Relaxed structures: RhCo2

Films of RhCo2 with (001) faces were cut to different thicknesses. Each has the bulk's composition, and bare surfaces. Indices refer to the conventional cell of the ordered crystal (Immm). On the cubic axes of the simpler crystal in which Co and Rh aren't told apart, (001) is of the type {110}. The in-plane lattice was held at the bulk's, and all atoms relaxed.

RhCo2 (Immm), spin-polarized, relaxed in PBEsol (Quantum ESPRESSO):
{"group": "Immm", "cell": {"a": 2.581, "b": 3.539, "c": 7.704}, "sites": [["Co", "4i", 0, 0, 0.3288], ["Rh", "2a", 0, 0, 0]]}

The (001) surface of RhCo2 (Immm), 3.8 Å film, spin-polarized, relaxed in PBEsol (Quantum ESPRESSO):
3
Lattice="3.5392 0 0 0 2.5806 0 0 0 15.6363" pbc="T T F"
Co 0 0 6.653
Rh 1.77 1.29 7.818
Co 0 0 8.983

The (001) surface of RhCo2 (Immm), 7.7 Å film, spin-polarized, relaxed in PBEsol (Quantum ESPRESSO):
6
Lattice="3.5392 0 0 0 2.5806 0 0 0 19.4839" pbc="T T F"
Co 0 0 6.695
Rh 1.77 1.29 7.768
Co 0 0 9.16
Co 1.77 1.29 10.323
Rh 0 0 11.716
Co 1.77 1.29 12.789

The (001) surface of RhCo2 (Immm), 11.5 Å film, spin-polarized, relaxed in PBEsol (Quantum ESPRESSO):
9
Lattice="3.5392 0 0 0 2.5806 0 0 0 23.3314" pbc="T T F"
Co 0 0 6.678
Rh 1.77 1.29 7.77
Co 0 0 9.141
Co 1.77 1.29 10.331
Rh 0 0 11.666
Co 1.77 1.29 13
Co 0 0 14.19
Rh 1.77 1.29 15.562
Co 0 0 16.653

The (001) surface of RhCo2 (Immm), 15.4 Å film, spin-polarized, relaxed in PBEsol (Quantum ESPRESSO):
12
Lattice="3.5392 0 0 0 2.5806 0 0 0 27.179" pbc="T T F"
Co 0 0 6.674
Rh 1.77 1.29 7.764
Co 0 0 9.135
Co 1.77 1.29 10.324
Rh 0 0 11.669
Co 1.77 1.29 12.982
Co 0 0 14.197
Rh 1.77 1.29 15.51
Co 0 0 16.855
Co 1.77 1.29 18.044
Rh 0 0 19.415
Co 1.77 1.29 20.505
